LaFe4Si2 (Pnnm)

The starting structure is that of NdRe4Si2 (Pnnm), with Re replaced by Fe, and Nd replaced by La.

Method
VASP relaxed the atoms and the lattice in PBE, with PBE PAW potentials (Si, Fe_pv, La), a 520 eV cutoff, Gaussian smearing of 0.1 eV and 4×2×7 k-points along the computed cell's own vectors. The spins are collinear and spin–orbit coupling is left out, so no moment has an orbital part. An atom's moment is the part within a sphere round it, so the atoms' moments needn't add up to the cell's. In a test, such moments on V to Ni lay typically 0.2 to 0.4 μB from measured ordered moments.

Computing times, on virtual CPUs of a shared server
Method | k-points | Work | Runs | Total CPU time
PBE (VASP) | 4×2×7 | 1 cell of 28 atoms, relaxed | 3 | 8.4 h
A total includes any relaxation, mostly from another method's geometry, and further runs for band edges, spin states, other properties or references, whose cells and meshes can differ.

The PBE formation energy is against the pure elements, each relaxed by the same method, and has no fitted corrections. In a test on known compounds, such values lay typically 0.05 eV per atom from measured enthalpies, and over 0.18 in one case of ten. It doesn't show whether the crystal is stable against other compounds.

Structure
The crystal is orthorhombic, Pnnm (No. 58), with a = 6.717 Å, b = 15.542 Å, c = 4.048 Å. These and the sites are of the conventional cell, and the computed one has 28 atoms.

Element | Site | Position | Spin moment in PBE (μB)
Si | 4g | 0.2067, 0.5324, 0 | −0.06
Si | 4g | 0.3383, 0.2758, 0 | −0.08
Fe | 4g | 0.1230, 0.0550, 0 | 2.05
Fe | 4g | 0.2743, 0.6874, 0 | 2.26
Fe | 4g | 0.4448, 0.4206, 0 | 1.65
Fe | 4g | 0.0229, 0.2066, 0 | 1.69
La | 4g | 0.5960, 0.1160, 0 | −0.14

Results
Property | Method and value
Net spin moment of the 28-atom cell | PBE gives 28.17 μB
Formation energy | PBE gives −0.367 eV/atom
Volume | PBE gives 15.09 Å³ per atom

In PBE the state given has parallel spins, and no gap or one of under 0.1 eV. Its spins started with sizes of 3 μB on Fe. The crystal was relaxed from a start with parallel spins. No other order was tried, so the true one is left open. The relaxation kept the symmetry of the atoms and their starting spins. Any distortions of under 0.02 Å were then averaged out.